Trigonal Mn3Fe5 from first principles

This crystal was derived from Cr (Pm-3n) by replacing Cr by Mn, then replacing 62.5% of the Mn by Fe in an ordered pattern.

How was it computed?
The geometry is from r2SCAN (our DFT code, 500 eV cutoff) under symmetry constraints. Values from the hybrid HSE06 (our DFT code) follow a separate relaxation.

Computing times, on virtual CPUs of a shared AMD EPYC server
Method | k-points | One run
r2SCAN (our DFT code) | 9×9×9 | 3.1 min on 2 CPUs
LAK (VASP) | 9×9×9 | not given
MS-B86bl (VASP) | 9×9×9 | not given
HSE06 (our DFT code) | 7×7×7 | 2.1 min on 16 CPUs
PBEsol+DMFT (w2dynamics) | 10×10×10 | not given
One run is the wall time to compute the 8-atom cell from scratch, at fixed geometry with those k-points, plus any analysis of its bands, orbitals and charges, which differs between methods. DMFT's k-points and times are for primitive cells, which can have fewer atoms, and one run covers its bands and all the iterations of its loop.

r2SCAN tends to overstate a metal's moments. The formation energy's elemental references include antiferromagnetic fcc Mn. HSE06 tends to make a metal's bands too wide and its moments too large, so a GGA is often nearer to measurement. Bulk Mn3Fe5 was computed with parallel spins. At its relaxed geometry under PBEsol, one antiparallel start ends within 15 meV per magnetic atom, so the true order is left open. That test may not hold for r2SCAN, which finds much larger moments.

What does the calculation predict?
Property | Method and value
Formation energy (eV/atom) | r2SCAN gives 0.233
Spin moment per atom (μB) | r2SCAN gives 3.06, HSE06 gives 3.35
Volume per atom (Å³) | r2SCAN gives 13.21, HSE06 gives 14.57

It has no band gap in r2SCAN, and the states at the Fermi level are mainly Fe d and Mn d. It has none in HSE06 either. MS-B86bl in the program VASP disagrees on the spin moment per atom, giving 1.29 μB. The machine-learned potential SevenNet-l3i5 disagrees on the volume per atom, giving 11.35 Å³. Dynamical mean-field theory (PBEsol+DMFT in w2dynamics; U = 6.6 eV and J = 0.82 eV on Fe d; U = 6 eV and J = 0.76 eV on Mn d) describes the paramagnet at 600 K. Such results depend on U and J. The paramagnet is a bad metal, in which d electrons of Mn scatter too strongly to form quasiparticles, so it has no mass enhancement. It has unscreened d moments of up to 3.2 μB.

What is known of its stability?
At 0 K, r2SCAN finds no imaginary vibration at the zone centre, though HSE06 finds it unstable, with imaginary vibration at the zone centre (down to 790i cm⁻¹). In r2SCAN it is unstable against its elements.

Where are the atoms?
data_Mn3Fe5
_symmetry_space_group_name_H-M 'R32'
_symmetry_Int_Tables_number 155
_cell_length_a 6.848
_cell_length_b 6.848
_cell_length_c 7.804
_cell_angle_alpha 90
_cell_angle_beta 90
_cell_angle_gamma 120
loop_
_atom_site_label
_atom_site_fract_x
_atom_site_fract_y
_atom_site_fract_z
Fe1 0 0 0.2157
Fe2 0 0.7128 0
Mn1 0 0.248 0.5